Relaxed structures: Li2PbGeS4

A uniaxial stress strained Li2PbGeS4 along [001]. Positive strain is tensile. Indices refer to the conventional cell of the ordered crystal (I-42m). The atoms and the rest of the lattice relaxed, so that the only stress is the imposed one.

Li2PbGeS4 (I-42m), relaxed in LDA (SIESTA):
{"group": "I-42m", "cell": {"a": 6.471, "c": 7.581}, "sites": [["Ge", "2b", 0, 0, 0.5], ["Li", "4d", 0, 0.5, 0.25], ["Pb", "2a", 0, 0, 0], ["S", "8i", 0.2, 0.2, 0.3312]]}

Li2PbGeS4 (I-42m), -2.4% uniaxial strain along [001], relaxed in r2SCAN (our DFT code):
{"group": "I-42m", "cell": {"a": 6.571, "c": 7.683}, "sites": [["Ge", "2b", 0, 0, 0.5], ["Li", "4d", 0, 0.5, 0.25], ["Pb", "2a", 0, 0, 0], ["S", "8i", 0.1962, 0.1962, 0.3361]]}

Li2PbGeS4 (I-42m), -2.4% uniaxial strain along [001], relaxed in PBEsol (our DFT code):
{"group": "I-42m", "cell": {"a": 6.542, "c": 7.495}, "sites": [["Ge", "2b", 0, 0, 0.5], ["Li", "4d", 0, 0.5, 0.25], ["Pb", "2a", 0, 0, 0], ["S", "8i", 0.1979, 0.1979, 0.3322]]}

Li2PbGeS4 (I-42m), -2.4% uniaxial strain along [001], relaxed in LDA (SIESTA):
{"group": "I-42m", "cell": {"a": 6.513, "c": 7.399}, "sites": [["Ge", "2b", 0, 0, 0.5], ["Li", "4d", 0, 0.5, 0.25], ["Pb", "2a", 0, 0, 0], ["S", "8i", 0.1999, 0.1999, 0.3293]]}

Li2PbGeS4 (I-42m), -1.2% uniaxial strain along [001], relaxed in r2SCAN (our DFT code):
{"group": "I-42m", "cell": {"a": 6.547, "c": 7.777}, "sites": [["Ge", "2b", 0, 0, 0.5], ["Li", "4d", 0, 0.5, 0.25], ["Pb", "2a", 0, 0, 0], ["S", "8i", 0.1965, 0.1965, 0.3374]]}

Li2PbGeS4 (I-42m), -1.2% uniaxial strain along [001], relaxed in PBEsol (our DFT code):
{"group": "I-42m", "cell": {"a": 6.519, "c": 7.587}, "sites": [["Ge", "2b", 0, 0, 0.5], ["Li", "4d", 0, 0.5, 0.25], ["Pb", "2a", 0, 0, 0], ["S", "8i", 0.1982, 0.1982, 0.3334]]}

Li2PbGeS4 (I-42m), -1.2% uniaxial strain along [001], relaxed in LDA (SIESTA):
{"group": "I-42m", "cell": {"a": 6.492, "c": 7.49}, "sites": [["Ge", "2b", 0, 0, 0.5], ["Li", "4d", 0, 0.5, 0.25], ["Pb", "2a", 0, 0, 0], ["S", "8i", 0.2, 0.2, 0.3302]]}

Li2PbGeS4 (I-42m), +1.2% uniaxial strain along [001], relaxed in r2SCAN (our DFT code):
{"group": "I-42m", "cell": {"a": 6.5, "c": 7.966}, "sites": [["Ge", "2b", 0, 0, 0.5], ["Li", "4d", 0, 0.5, 0.25], ["Pb", "2a", 0, 0, 0], ["S", "8i", 0.1974, 0.1974, 0.3402]]}

Li2PbGeS4 (I-42m), +1.2% uniaxial strain along [001], relaxed in PBEsol (our DFT code):
{"group": "I-42m", "cell": {"a": 6.475, "c": 7.771}, "sites": [["Ge", "2b", 0, 0, 0.5], ["Li", "4d", 0, 0.5, 0.25], ["Pb", "2a", 0, 0, 0], ["S", "8i", 0.1987, 0.1987, 0.3359]]}

Li2PbGeS4 (I-42m), +1.2% uniaxial strain along [001], relaxed in LDA (SIESTA):
{"group": "I-42m", "cell": {"a": 6.449, "c": 7.672}, "sites": [["Ge", "2b", 0, 0, 0.5], ["Li", "4d", 0, 0.5, 0.25], ["Pb", "2a", 0, 0, 0], ["S", "8i", 0.2001, 0.2001, 0.3323]]}

Li2PbGeS4 (I-42m), +2.4% uniaxial strain along [001], relaxed in r2SCAN (our DFT code):
{"group": "I-42m", "cell": {"a": 6.477, "c": 8.06}, "sites": [["Ge", "2b", 0, 0, 0.5], ["Li", "4d", 0, 0.5, 0.25], ["Pb", "2a", 0, 0, 0], ["S", "8i", 0.1979, 0.1979, 0.3416]]}

Li2PbGeS4 (I-42m), +2.4% uniaxial strain along [001], relaxed in PBEsol (our DFT code):
{"group": "I-42m", "cell": {"a": 6.454, "c": 7.864}, "sites": [["Ge", "2b", 0, 0, 0.5], ["Li", "4d", 0, 0.5, 0.25], ["Pb", "2a", 0, 0, 0], ["S", "8i", 0.199, 0.199, 0.3372]]}

Li2PbGeS4 (I-42m), +2.4% uniaxial strain along [001], relaxed in LDA (SIESTA):
{"group": "I-42m", "cell": {"a": 6.428, "c": 7.763}, "sites": [["Ge", "2b", 0, 0, 0.5], ["Li", "4d", 0, 0.5, 0.25], ["Pb", "2a", 0, 0, 0], ["S", "8i", 0.2003, 0.2003, 0.3333]]}

Li2PbGeS4 (I-42m), +2.4% uniaxial strain along [001], other dimensions held, relaxed in r2SCAN (our DFT code):
{"group": "I-42m", "cell": {"a": 6.523, "c": 8.06}, "sites": [["Ge", "2b", 0, 0, 0.5], ["Li", "4d", 0, 0.5, 0.25], ["Pb", "2a", 0, 0, 0], ["S", "8i", 0.1969, 0.1969, 0.3414]]}

Li2PbGeS4 (I-42m), +2.4% uniaxial strain along [001], other dimensions held, relaxed in PBEsol (our DFT code):
{"group": "I-42m", "cell": {"a": 6.497, "c": 7.864}, "sites": [["Ge", "2b", 0, 0, 0.5], ["Li", "4d", 0, 0.5, 0.25], ["Pb", "2a", 0, 0, 0], ["S", "8i", 0.1981, 0.1981, 0.337]]}

Li2PbGeS4 (I-42m), +2.4% uniaxial strain along [001], other dimensions held, relaxed in LDA (SIESTA):
{"group": "I-42m", "cell": {"a": 6.471, "c": 7.763}, "sites": [["Ge", "2b", 0, 0, 0.5], ["Li", "4d", 0, 0.5, 0.25], ["Pb", "2a", 0, 0, 0], ["S", "8i", 0.1995, 0.1995, 0.3332]]}
